Crystal record: Ni9HfTi8 (P31m)

Ni9HfTi8 was derived from NiTi (P31m) by replacing 11.1% of the Ti by Hf in an ordered pattern.

r2SCAN: meta-GGA DFT (VASP), gave the structure
PBEsol: plane-wave DFT (VASP), relaxed for itself
MACE-MPA-0: machine-learned potential, relaxed for itself

Computing times, on virtual CPUs of a shared Intel Xeon server
Method | k-points | One run
r2SCAN (VASP) | 5×5×6 | 2.8 min on 16 CPUs
PBEsol (VASP) | 5×5×6 | 2.2 min on 6 CPUs
OFR2 (VASP) | 5×5×6 | 3.1 min on 8 CPUs
MACE-MPA-0 | n/a | under 1 s on 1 CPU
One run is the wall time to compute the 18-atom cell from scratch, at fixed geometry with those k-points, plus any analysis of its bands, orbitals and charges, which differs between methods.

The properties listed below are for a state with no moment on Ni. The density of states is a broadened average over interpolated bands, and can be 20% or more from the value at the Fermi level itself.

Property | r2SCAN | PBEsol | MACE-MPA-0
Formation energy (eV/atom) | −0.362 | −0.381 | −0.367
Volume per atom (Å³) | 13.62 | 13.33 | 13.90
Bulk modulus (GPa) | n/a | n/a | 135
Density of states within 0.4 eV of E_F (states/eV per atom) | 1.09 | 1.19 | n/a

It has no band gap in r2SCAN, and the states at the Fermi level are mainly Ti d and Ni d.

At 0 K, MACE-MPA-0 finds no imaginary vibration in a supercell of 36 atoms. Its r2SCAN energy of mixing from NiTi and NiHf in the P31m structure is +21 meV/atom.

Trigonal, P31m (No. 157), with a = 7.331 Å, c = 5.268 Å
Hf 1a (0, 0, 0.012)
Ti 2b (1/3, 2/3, 0.900), 3c (0, 0.6636, 0.295), 3c (0, 0.3326, 0.593)
Ni 1a (0, 0, 0.532), 2b (1/3, 2/3, 0.367), 3c (0, 0.6819, 0.810), 3c (0, 0.3617, 0.084)